Tetragonal BaPbHfSnO6 from first principles

This crystal was modelled from BaPbSn2O6 (P4/mmm; itself made from BaTiO3 by substitution) by making a 2 + 2 superlattice of Sn and Hf (001) planes.

VASP relaxed the cell in r2SCAN, with PBE PAW potentials (O, Sn_d, Ba_sv_GW, Hf_pv, Pb_d), a 520 eV cutoff, Gaussian smearing of 0.02 eV. That geometry also served for the hybrid HSE06@PBE (GPAW). A copy was also relaxed with PBEsol (VASP).

Computing times, on virtual CPUs of a shared server
Method | k-points | One run
r2SCAN (VASP) | 5×5×1 | not given
r2SCAN (GPAW) | 5×5×1 | 17 min on 8 CPUs
PBEsol (VASP) | 5×5×1 | not given
SCAN (VASP) | 5×5×1 | not given
HSE06@PBE (GPAW) | 3×3×1 | 1.9 min on 6 CPUs
One run is the wall time to compute the 20-atom cell from scratch, at fixed geometry with those k-points, plus any analysis of its bands, orbitals and charges, which differs between methods.

A machine-learned potential finds that this structure, once disturbed, distorts and gains at least 10 meV per atom. The HSE06@PBE k-mesh misses a band edge, which was reached by a step of 0.21 eV along the r2SCAN bands. Spin-orbit coupling is left out of the properties listed below, though the crystal holds Pb.

The crystal is tetragonal (P4/mmm). Its primitive cell in POSCAR format:
BaPbHfSnO6
1.0
4.1315 0 0
0 4.1315 0
0 0 16.4487
O Hf Sn Ba Pb
12 2 2 2 2
Direct
0 0 0
0 0 0.5
0.5 0 0.3755
0.5 0 0.8768
0 0.5 0.3755
0 0.5 0.8768
0 0 0.2487
0 0 0.7513
0.5 0 0.1232
0.5 0 0.6245
0 0.5 0.1232
0 0.5 0.6245
0 0 0.3757
0 0 0.6243
0 0 0.8768
0 0 0.1232
0.5 0.5 0.2477
0.5 0.5 0.7523
0.5 0.5 0
0.5 0.5 0.5

Method | Band gap (eV) | Formation energy (eV/atom) | Volume per atom (Å³) | Harmonic-mean electron mass (m_e)
r2SCAN | 2.78 | −2.669 | 14.04 | 0.442
HSE06@PBE | 3.74 | n/a | n/a | n/a
PBEsol | 2.09 | −2.492 | 13.92 | 0.423

In r2SCAN the gap is indirect; the valence edge is mainly O p; the conduction edge is mainly Sn s.

At 0 K, the machine-learned potential SevenNet-0 finds it unstable, with imaginary vibration at the zone centre (down to 88i cm⁻¹).